Relaxed structures: ZrAu2Ga

The outermost plane of Au on both faces of a (110) film of ZrAu2Ga was replaced by Cu, Pd or Ag. The film has 16 atoms in its cell. They relaxed, at the in-plane lattice that an earlier step gave it.

A (110) film of ZrAu2Ga, about 9 Å thick, relaxed in PBEsol:
16
Lattice="4.6488 0 0 0 6.5743 0 0 0 19.9749" pbc="T T F"
Au 0 1.739 6.236
Au 0 4.835 6.236
Ga 2.324 0 6.56
Zr 2.324 3.287 6.811
Zr 0 0 8.414
Ga 0 3.287 8.689
Au 2.324 1.613 9.098
Au 2.324 4.961 9.098
Au 0 1.674 10.877
Au 0 4.9 10.877
Ga 2.324 0 11.286
Zr 2.324 3.287 11.561
Zr 0 0 13.164
Ga 0 3.287 13.415
Au 2.324 1.548 13.739
Au 2.324 5.026 13.739

A (110) film of ZrAu2Ga, about 9 Å thick, with Cu for the outermost Au, relaxed in PBEsol:
16
Lattice="4.6488 0 0 0 6.5743 0 0 0 20.5078" pbc="T T F"
Cu 0 1.862 6.722
Cu 0 4.713 6.722
Ga 2.324 0 6.926
Zr 2.324 3.287 7.158
Zr 0 0 8.659
Ga 0 3.287 8.892
Au 2.324 1.569 9.402
Au 2.324 5.005 9.402
Au 0 1.718 11.106
Au 0 4.856 11.106
Ga 2.324 0 11.615
Zr 2.324 3.287 11.848
Zr 0 0 13.35
Ga 0 3.287 13.582
Cu 2.324 1.426 13.786
Cu 2.324 5.149 13.786

A (110) film of ZrAu2Ga, about 9 Å thick, with Pd for the outermost Au, relaxed in PBEsol:
16
Lattice="4.6488 0 0 0 6.5743 0 0 0 20.5078" pbc="T T F"
Ga 2.324 0 6.826
Zr 2.324 3.287 6.769
Pd 0 1.728 7.062
Pd 0 4.847 7.062
Au 2.324 1.653 8.982
Au 2.324 4.921 8.982
Zr 0 0 9.171
Ga 0 3.287 9.154
Zr 2.324 3.287 11.337
Ga 2.324 0 11.354
Au 0 1.634 11.526
Au 0 4.941 11.526
Pd 2.324 1.559 13.446
Pd 2.324 5.015 13.446
Zr 0 0 13.739
Ga 0 3.287 13.682

A (110) film of ZrAu2Ga, about 9 Å thick, with Ag for the outermost Au, relaxed in PBEsol:
16
Lattice="4.6488 0 0 0 6.5743 0 0 0 20.5078" pbc="T T F"
Ag 0 1.674 6.389
Ag 0 4.9 6.389
Ga 2.324 0 6.902
Zr 2.324 3.287 7.185
Zr 0 0 8.722
Ga 0 3.287 8.871
Au 2.324 1.554 9.395
Au 2.324 5.021 9.395
Au 0 1.733 11.113
Au 0 4.841 11.113
Ga 2.324 0 11.637
Zr 2.324 3.287 11.785
Zr 0 0 13.323
Ga 0 3.287 13.606
Ag 2.324 1.613 14.119
Ag 2.324 4.961 14.119
